Hf3Ru6In2Ga (Immm)

This crystal was derived from HfRu2In (Fm-3m) by replacing 33.3% of the In by Ga in an ordered pattern.

Structure relaxed by r2SCAN in a DFT program. Relaxed separately: the hybrid HSE06, PBEsol and the machine-learned potential MACE-MPA-0.

Computing times, on virtual CPUs of a shared AMD EPYC server
Method | k-points | One run
r2SCAN | 7×7×7 | 2.8 min on 1 CPU
PBEsol | 7×7×7 | 88 s on 1 CPU
r2SCAN+SOC | 7×7×7 | 88 s on 6 CPUs
HSE06 | 7×7×7 | 56 s on 16 CPUs
MACE-MPA-0 | n/a | under 1 s on 1 CPU
PBEsol+DMFT (w2dynamics) | 8×8×8 | not given
One run is the wall time to compute the 12-atom cell from scratch, at fixed geometry with those k-points, plus any analysis of its bands, orbitals and charges, which differs between methods. DMFT's k-points and times are for primitive cells, which can have fewer atoms, and one run covers its bands and all the iterations of its loop.

HSE06 tends to make a metal's bands too wide and its moments too large, so a GGA is often nearer to measurement. The density of states is a broadened average over interpolated bands, and can be 20% or more from the value at the Fermi level itself.

The crystal is orthorhombic, Immm (No. 71), with a = 4.497 Å, b = 6.368 Å, c = 13.491 Å. Its sites are Ru 8l (0, 0.255, 0.3370), 4g (0, 0.240, 0); Ga 2b (1/2, 0, 0); In 4j (0, 1/2, 0.1663); Hf 4i (0, 0, 0.1663), 2c (0, 0, 1/2).

At 0 K, r2SCAN finds no imaginary vibration at the zone centre. Its r2SCAN energy of mixing from HfRu2In and HfRu2Ga in the Fm-3m structure is +7 meV/atom.

Property | r2SCAN | HSE06 | PBEsol | MACE-MPA-0
Formation energy (eV/atom) | −0.533 | −0.650 | −0.449 | −0.498
Volume per atom (Å³) | 16.10 | 16.04 | 15.83 | 16.36
Bulk modulus (GPa) | n/a | n/a | 207 | 191
Density of states within 0.4 eV of E_F (states/eV per atom) | 0.88 | 0.65 | 0.92 | n/a
Shear modulus (GPa) | n/a | n/a | 85 | 96
Debye temperature from elasticity (K) | n/a | n/a | 345 | 367

It has no band gap in r2SCAN, and the states at the Fermi level are mainly Ru d. It has none in HSE06 either. Dynamical mean-field theory (PBEsol+DMFT in w2dynamics; U = 4.7 eV and J = 0.62 eV on Ru d) describes the paramagnet at 600 K. Such results depend on U and J. The paramagnet is a Fermi liquid. It has a mass enhancement of 1.1 and no large unscreened d moment.